Relaxed structures: CsTlTe

Superlattices of CsTlTe and CsInTe were built with (10-10) interfaces. Each has n planes of Tl and then n of In, and n was varied. Indices refer to the conventional cell of the ordered crystal (P3m1). Each stands free: its atoms and lattice relaxed, so the two kinds of layer share one in-plane lattice. The two pure crystals are given unstrained, in the same structure.

CsTlTe (P3m1), relaxed in MS2 (GPAW):
{"group": "P3m1", "cell": {"a": 5.007, "c": 6.239}, "sites": [["Cs", "1b", "1/3", "2/3", 0.0107], ["Te", "1a", 0, 0, 0.6241], ["Tl", "1c", "2/3", "1/3", 0.4163]]}

Cs2TlInTe2 (Pm), 1 + 1 superlattice, relaxed in PBEsol (our DFT code):
{"group": "Pm", "cell": {"a": 6.491, "b": 4.817, "c": 8.32, "beta": 90.07}, "sites": [["Cs", "1a", 0.9914, 0, 0.9971], ["Cs", "1b", 0.9982, 0.5, 0.503], ["In", "1b", 0.5816, 0.5, 0.835], ["Te", "1a", 0.3716, 0, 0.6714], ["Te", "1b", 0.3668, 0.5, 0.1619], ["Tl", "1a", 0.588, 0, 0.3316]]}

Cs2TlInTe2 (Pm), 1 + 1 superlattice, relaxed in MS2 (GPAW):
{"group": "Pm", "cell": {"a": 6.653, "b": 4.832, "c": 8.341, "beta": 90.1}, "sites": [["Cs", "1a", 0.9905, 0, 0.9985], ["Cs", "1b", 0.9978, 0.5, 0.5014], ["In", "1b", 0.5783, 0.5, 0.8339], ["Te", "1a", 0.3728, 0, 0.6718], ["Te", "1b", 0.3729, 0.5, 0.1615], ["Tl", "1a", 0.5852, 0, 0.3329]]}

Cs2TlInTe2 (Pm), 2 + 2 superlattice, relaxed in r2SCAN (our DFT code):
{"group": "Pm", "cell": {"a": 6.598, "b": 4.911, "c": 16.967, "beta": 90.06}, "sites": [["Cs", "1a", 0.0016, 0, 0.5042], ["Cs", "1a", 0.988, 0, 0.9955], ["Cs", "1b", 0.9909, 0.5, 0.7516], ["Cs", "1b", 0.9985, 0.5, 0.2485], ["In", "1a", 0.5833, 0, 0.6693], ["In", "1b", 0.5774, 0.5, 0.9164], ["Te", "1a", 0.3688, 0, 0.3332], ["Te", "1a", 0.374, 0, 0.8334], ["Te", "1b", 0.3641, 0.5, 0.0784], ["Te", "1b", 0.3772, 0.5, 0.5885], ["Tl", "1a", 0.5829, 0, 0.1638], ["Tl", "1b", 0.5884, 0.5, 0.4173]]}

Cs2TlInTe2 (Pm), 2 + 2 superlattice, relaxed in PBEsol (our DFT code):
{"group": "Pm", "cell": {"a": 6.493, "b": 4.82, "c": 16.628, "beta": 90.14}, "sites": [["Cs", "1a", 0.0009, 0, 0.5036], ["Cs", "1a", 0.9891, 0, 0.9961], ["Cs", "1b", 0.9911, 0.5, 0.7513], ["Cs", "1b", 0.9988, 0.5, 0.2486], ["In", "1a", 0.5851, 0, 0.6688], ["In", "1b", 0.5801, 0.5, 0.9164], ["Te", "1a", 0.3667, 0, 0.3333], ["Te", "1a", 0.3718, 0, 0.8334], ["Te", "1b", 0.3633, 0.5, 0.0791], ["Te", "1b", 0.3745, 0.5, 0.5877], ["Tl", "1a", 0.5845, 0, 0.1645], ["Tl", "1b", 0.5892, 0.5, 0.4172]]}

CsInTe (P3m1), relaxed in PBEsol (our DFT code):
{"group": "P3m1", "cell": {"a": 4.677, "c": 6.769}, "sites": [["Cs", "1b", "1/3", "2/3", 0.0035], ["In", "1c", "2/3", "1/3", 0.4171], ["Te", "1a", 0, 0, 0.6305]]}

CsInTe (P3m1), relaxed in MS2 (GPAW):
{"group": "P3m1", "cell": {"a": 4.663, "c": 7.0}, "sites": [["Cs", "1b", "1/3", "2/3", 0.0031], ["In", "1c", "2/3", "1/3", 0.4204], ["Te", "1a", 0, 0, 0.6278]]}
